Relaxed structures: Ti3Ni

In Ti3Ni, one Ni atom in 9 was replaced by Fe, Co or Pt. All runs used one cell of 36 atoms, in which the atoms and the lattice relaxed.

Fe substituting for Ni in Ti3Ni (Imm2), 1 in 9, relaxed in r2SCAN:
{"group": "Imm2", "cell": {"a": 8.715, "b": 8.893, "c": 14.285}, "sites": [["Fe", "2a", 0, 0, 0.6754], ["Ni", "2a", 0, 0, 0.307], ["Ni", "2a", 0, 0, 0.9691], ["Ni", "4c", 0.1557, 0.5, 0.1373], ["Ni", "4c", 0.1606, 0.5, 0.8058], ["Ni", "4c", 0.1638, 0.5, 0.4741], ["Ti", "2b", 0, 0.5, 0.3337], ["Ti", "2b", 0, 0.5, 0.6676], ["Ti", "2b", 0, 0.5, 0.9959], ["Ti", "4c", 0.1589, 0, 0.5096], ["Ti", "4c", 0.1665, 0, 0.1663], ["Ti", "4c", 0.1741, 0, 0.8352], ["Ti", "4d", 0, 0.2784, 0.8536], ["Ti", "4d", 0, 0.2835, 0.1936], ["Ti", "4d", 0, 0.2881, 0.5282], ["Ti", "8e", 0.1652, 0.2107, 0.0241], ["Ti", "8e", 0.1675, 0.2064, 0.3614], ["Ti", "8e", 0.1732, 0.2096, 0.691]]}

Fe substituting for Ni in Ti3Ni (Imm2), 1 in 9, relaxed in PBEsol:
{"group": "Imm2", "cell": {"a": 8.605, "b": 8.797, "c": 14.206}, "sites": [["Fe", "2a", 0, 0, 0.0005], ["Ni", "2a", 0, 0, 0.3034], ["Ni", "2a", 0, 0, 0.6412], ["Ni", "4c", 0.1557, 0.5, 0.4715], ["Ni", "4c", 0.161, 0.5, 0.1401], ["Ni", "4c", 0.1643, 0.5, 0.8087], ["Ti", "2b", 0, 0.5, 0.3282], ["Ti", "2b", 0, 0.5, 0.6659], ["Ti", "2b", 0, 0.5, 0.9999], ["Ti", "4c", 0.1585, 0, 0.8414], ["Ti", "4c", 0.1668, 0, 0.4984], ["Ti", "4c", 0.1746, 0, 0.1677], ["Ti", "4d", 0, 0.2767, 0.1882], ["Ti", "4d", 0, 0.2804, 0.5272], ["Ti", "4d", 0, 0.2848, 0.8621], ["Ti", "8e", 0.1653, 0.2139, 0.358], ["Ti", "8e", 0.1676, 0.2098, 0.6952], ["Ti", "8e", 0.1723, 0.2113, 0.025]]}

Fe substituting for Ni in Ti3Ni (Imm2), 1 in 9, relaxed in HSE06:
{"group": "Imm2", "cell": {"a": 8.711, "b": 8.896, "c": 14.253}, "sites": [["Fe", "2a", 0, 0, 0.0127], ["Ni", "2a", 0, 0, 0.3013], ["Ni", "2a", 0, 0, 0.6392], ["Ni", "4c", 0.1555, 0.5, 0.4698], ["Ni", "4c", 0.1614, 0.5, 0.1373], ["Ni", "4c", 0.163, 0.5, 0.8055], ["Ti", "2b", 0, 0.5, 0.0023], ["Ti", "2b", 0, 0.5, 0.3316], ["Ti", "2b", 0, 0.5, 0.6681], ["Ti", "4c", 0.1589, 0, 0.8438], ["Ti", "4c", 0.1662, 0, 0.5002], ["Ti", "4c", 0.1729, 0, 0.1692], ["Ti", "4d", 0, 0.2807, 0.1873], ["Ti", "4d", 0, 0.2845, 0.5276], ["Ti", "4d", 0, 0.289, 0.8617], ["Ti", "8e", 0.1654, 0.2087, 0.3572], ["Ti", "8e", 0.1673, 0.2049, 0.6944], ["Ti", "8e", 0.1734, 0.2085, 0.024]]}

Co substituting for Ni in Ti3Ni (Imm2), 1 in 9, relaxed in r2SCAN:
{"group": "Imm2", "cell": {"a": 8.616, "b": 8.869, "c": 14.478}, "sites": [["Co", "2a", 0, 0, 0.9711], ["Ni", "2a", 0, 0, 0.3062], ["Ni", "2a", 0, 0, 0.6398], ["Ni", "4c", 0.1628, 0.5, 0.4726], ["Ni", "4c", 0.1663, 0.5, 0.8071], ["Ni", "4c", 0.1664, 0.5, 0.1395], ["Ti", "2b", 0, 0.5, 0.0013], ["Ti", "2b", 0, 0.5, 0.3331], ["Ti", "2b", 0, 0.5, 0.6671], ["Ti", "4c", 0.1639, 0, 0.8362], ["Ti", "4c", 0.1666, 0, 0.5007], ["Ti", "4c", 0.1677, 0, 0.1686], ["Ti", "4d", 0, 0.2866, 0.528], ["Ti", "4d", 0, 0.2881, 0.1935], ["Ti", "4d", 0, 0.2884, 0.8608], ["Ti", "8e", 0.1658, 0.2076, 0.027], ["Ti", "8e", 0.1664, 0.2113, 0.3608], ["Ti", "8e", 0.167, 0.2114, 0.6946]]}

Co substituting for Ni in Ti3Ni (Imm2), 1 in 9, relaxed in PBEsol:
{"group": "Imm2", "cell": {"a": 8.537, "b": 8.773, "c": 14.36}, "sites": [["Co", "2a", 0, 0, 0.9725], ["Ni", "2a", 0, 0, 0.3071], ["Ni", "2a", 0, 0, 0.6406], ["Ni", "4c", 0.1623, 0.5, 0.4735], ["Ni", "4c", 0.1661, 0.5, 0.1404], ["Ni", "4c", 0.1663, 0.5, 0.8077], ["Ti", "2b", 0, 0.5, 0.0002], ["Ti", "2b", 0, 0.5, 0.3319], ["Ti", "2b", 0, 0.5, 0.6662], ["Ti", "4c", 0.1641, 0, 0.8353], ["Ti", "4c", 0.1669, 0, 0.4997], ["Ti", "4c", 0.1676, 0, 0.1674], ["Ti", "4d", 0, 0.2834, 0.5281], ["Ti", "4d", 0, 0.2849, 0.1936], ["Ti", "4d", 0, 0.2856, 0.861], ["Ti", "8e", 0.1662, 0.2102, 0.027], ["Ti", "8e", 0.1664, 0.2143, 0.3609], ["Ti", "8e", 0.1671, 0.214, 0.6947]]}

Co substituting for Ni in Ti3Ni (Imm2), 1 in 9, relaxed in HSE06:
{"group": "Imm2", "cell": {"a": 8.602, "b": 8.869, "c": 14.465}, "sites": [["Co", "2a", 0, 0, 0.9707], ["Ni", "2a", 0, 0, 0.3041], ["Ni", "2a", 0, 0, 0.6381], ["Ni", "4c", 0.1637, 0.5, 0.4713], ["Ni", "4c", 0.1666, 0.5, 0.8059], ["Ni", "4c", 0.1686, 0.5, 0.1372], ["Ti", "2b", 0, 0.5, 0.0024], ["Ti", "2b", 0, 0.5, 0.3343], ["Ti", "2b", 0, 0.5, 0.6679], ["Ti", "4c", 0.1633, 0, 0.8376], ["Ti", "4c", 0.1653, 0, 0.5014], ["Ti", "4c", 0.1683, 0, 0.1704], ["Ti", "4d", 0, 0.2885, 0.5281], ["Ti", "4d", 0, 0.2901, 0.8605], ["Ti", "4d", 0, 0.2916, 0.1931], ["Ti", "8e", 0.1643, 0.206, 0.0271], ["Ti", "8e", 0.1662, 0.2097, 0.3609], ["Ti", "8e", 0.1667, 0.2106, 0.6954]]}

Pt substituting for Ni in Ti3Ni (Imm2), 1 in 9, relaxed in r2SCAN:
{"group": "Imm2", "cell": {"a": 8.635, "b": 8.903, "c": 14.543}, "sites": [["Ni", "2a", 0, 0, 0.3056], ["Ni", "2a", 0, 0, 0.6394], ["Ni", "4c", 0.1669, 0.5, 0.8065], ["Ni", "4c", 0.1698, 0.5, 0.1406], ["Ni", "4c", 0.1738, 0.5, 0.4732], ["Pt", "2a", 0, 0, 0.9752], ["Ti", "2b", 0, 0.5, 0.0006], ["Ti", "2b", 0, 0.5, 0.3367], ["Ti", "2b", 0, 0.5, 0.6673], ["Ti", "4c", 0.1662, 0, 0.5006], ["Ti", "4c", 0.1682, 0, 0.1686], ["Ti", "4c", 0.1714, 0, 0.8293], ["Ti", "4d", 0, 0.2901, 0.8599], ["Ti", "4d", 0, 0.2913, 0.1954], ["Ti", "4d", 0, 0.2924, 0.526], ["Ti", "8e", 0.1655, 0.2129, 0.6937], ["Ti", "8e", 0.1663, 0.2116, 0.3606], ["Ti", "8e", 0.1695, 0.2205, 0.03]]}

Pt substituting for Ni in Ti3Ni (Imm2), 1 in 9, relaxed in PBEsol:
{"group": "Imm2", "cell": {"a": 8.554, "b": 8.811, "c": 14.419}, "sites": [["Ni", "2a", 0, 0, 0.3064], ["Ni", "2a", 0, 0, 0.6404], ["Ni", "4c", 0.1669, 0.5, 0.8073], ["Ni", "4c", 0.1696, 0.5, 0.1414], ["Ni", "4c", 0.1739, 0.5, 0.4742], ["Pt", "2a", 0, 0, 0.9766], ["Ti", "2b", 0, 0.5, 0.3358], ["Ti", "2b", 0, 0.5, 0.6666], ["Ti", "2b", 0, 0.5, 0.9998], ["Ti", "4c", 0.1658, 0, 0.4996], ["Ti", "4c", 0.1682, 0, 0.1672], ["Ti", "4c", 0.171, 0, 0.8286], ["Ti", "4d", 0, 0.2871, 0.8601], ["Ti", "4d", 0, 0.2881, 0.1955], ["Ti", "4d", 0, 0.2893, 0.5263], ["Ti", "8e", 0.1654, 0.2156, 0.6938], ["Ti", "8e", 0.1663, 0.2143, 0.3606], ["Ti", "8e", 0.1698, 0.2238, 0.0298]]}

Pt substituting for Ni in Ti3Ni (Imm2), 1 in 9, relaxed in HSE06:
{"group": "Imm2", "cell": {"a": 8.638, "b": 8.903, "c": 14.507}, "sites": [["Ni", "2b", 0, 0.5, 0.3043], ["Ni", "2b", 0, 0.5, 0.9701], ["Ni", "4c", 0.1665, 0, 0.4716], ["Ni", "4c", 0.1716, 0, 0.806], ["Ni", "4c", 0.1775, 0, 0.1383], ["Pt", "2b", 0, 0.5, 0.6403], ["Ti", "2a", 0, 0, 0.0051], ["Ti", "2a", 0, 0, 0.335], ["Ti", "2a", 0, 0, 0.6676], ["Ti", "4c", 0.1669, 0.5, 0.1686], ["Ti", "4c", 0.1686, 0.5, 0.837], ["Ti", "4c", 0.1723, 0.5, 0.4968], ["Ti", "4d", 0, 0.2036, 0.1915], ["Ti", "4d", 0, 0.205, 0.8619], ["Ti", "4d", 0, 0.2082, 0.5262], ["Ti", "8e", 0.1652, 0.2883, 0.3607], ["Ti", "8e", 0.166, 0.2899, 0.0277], ["Ti", "8e", 0.1682, 0.2809, 0.6976]]}
